Relaxed structures: SnGe2Si3N8

In SnGe2Si3N8, one Ge atom in 4 (site 1 of 2) was replaced by Cr or In. All runs used one cell of 28 atoms, in which the atoms and the lattice relaxed.

Cr substituting for Ge (site 1 of 2) in SnGe2Si3N8 (Pm), 1 in 4, spin-polarized, relaxed in r2SCAN (VASP):
28
Lattice="0 6.0889 0 3.9085 0 -6.8434 -8.0048 -3.0444 -0.1079" pbc="T T T"
N 1.291 0 -6.688
N 1.291 3.044 -6.686
Si 1.289 1.523 -5.763
Si 1.289 4.566 -5.763
Si -1.645 -1.523 -5.291
Si -1.645 1.523 -5.291
N -2.371 0 -4.825
N 2.717 1.519 -4.846
N -2.377 3.044 -4.817
N 2.717 4.569 -4.846
N -0.042 1.52 -4.659
N -0.042 4.569 -4.659
Sn -4.303 0 -4.22
Sn -4.309 3.044 -4.191
Ge 0.177 1.523 -2.813
Ge 0.177 4.566 -2.813
N 1.095 0 -2.305
N 1.091 3.044 -2.295
N -3.947 0 -2.225
N -3.97 3.044 -2.211
N -1.528 1.524 -2.009
N -1.528 4.565 -2.009
Si -2.332 0 -1.564
Si -2.361 3.044 -1.568
Cr -5.452 0 -1.214
Ge -5.497 3.044 -1.185
N -5.562 -1.528 -0.174
N -5.562 1.528 -0.174

Cr substituting for Ge (site 1 of 2) in SnGe2Si3N8 (Pm), 1 in 4, spin-polarized, relaxed in PBEsol (VASP):
28
Lattice="0 6.0915 0 3.9089 0 -6.8381 -8.01 -3.0458 -0.1102" pbc="T T T"
N 1.282 0 -6.692
N 1.276 3.046 -6.693
Si 1.277 1.525 -5.769
Si 1.277 4.567 -5.769
Si -1.655 -1.522 -5.276
Si -1.655 1.522 -5.276
N 2.721 1.522 -4.863
N 2.721 4.569 -4.863
N -2.382 0 -4.798
N -2.389 3.046 -4.802
N -0.044 1.522 -4.649
N -0.044 4.569 -4.649
Sn -4.323 0 -4.211
Sn -4.33 3.046 -4.191
Ge 0.192 1.525 -2.808
Ge 0.192 4.566 -2.808
N 1.111 0 -2.306
N 1.115 3.046 -2.277
N -3.96 0 -2.214
N -3.976 3.046 -2.215
N -1.519 1.525 -2.016
N -1.519 4.566 -2.016
Si -2.326 0 -1.577
Si -2.359 3.046 -1.585
Cr -5.445 0 -1.208
Ge -5.497 3.046 -1.175
N -5.568 -1.516 -0.175
N -5.568 1.516 -0.175

In substituting for Ge (site 1 of 2) in SnGe2Si3N8 (Pm), 1 in 4, spin-polarized, relaxed in r2SCAN (VASP):
28
Lattice="0 6.1407 0 3.8767 0 -6.9616 -7.9997 -3.0703 -0.1441" pbc="T T T"
N -1.763 -1.671 -7.044
N -1.763 1.671 -7.044
N 1.282 0 -6.848
N 1.324 3.07 -6.81
Si 1.286 1.528 -5.887
Si 1.286 4.613 -5.887
Si -1.674 -1.568 -5.364
Si -1.674 1.568 -5.364
N -2.357 0 -4.951
N 2.72 1.511 -4.95
N 2.72 4.63 -4.95
N -0.05 1.509 -4.789
N -0.05 4.631 -4.789
N -2.379 3.07 -4.739
Sn -4.298 0 -4.4
Sn -4.358 3.07 -4.207
Ge 0.157 1.534 -2.944
Ge 0.157 4.606 -2.944
N 1.016 3.07 -2.54
N -3.839 0 -2.408
N 1.097 0 -2.399
N -4.01 3.07 -2.198
N -1.519 1.54 -2.05
N -1.519 4.601 -2.05
Si -2.29 0 -1.616
Si -2.344 3.07 -1.59
In -5.542 0 -1.189
Ge -5.584 3.07 -1.164

In substituting for Ge (site 1 of 2) in SnGe2Si3N8 (Pm), 1 in 4, spin-polarized, relaxed in PBEsol (VASP):
28
Lattice="0 6.1441 0 3.8437 0 -6.955 -7.9736 -3.072 -0.1673" pbc="T T T"
N -1.809 -1.672 -7.03
N -1.809 1.672 -7.03
N 1.254 0 -6.87
N 1.297 3.072 -6.831
Si 1.268 1.527 -5.911
Si 1.268 4.617 -5.911
Si -1.701 -1.567 -5.341
Si -1.701 1.567 -5.341
N 2.715 1.51 -4.987
N 2.715 4.634 -4.987
N -2.384 0 -4.926
N -0.06 1.508 -4.791
N -0.06 4.636 -4.791
N -2.397 3.072 -4.704
Sn -4.344 0 -4.365
Sn -4.399 3.072 -4.2
Ge 0.176 1.539 -2.95
Ge 0.176 4.605 -2.95
N 1.065 3.072 -2.57
N -3.853 0 -2.408
N 1.125 0 -2.418
N -4.009 3.072 -2.201
N -1.5 1.542 -2.074
N -1.5 4.602 -2.074
Si -2.299 0 -1.659
Si -2.332 3.072 -1.627
In -5.518 0 -1.179
Ge -5.568 3.072 -1.162
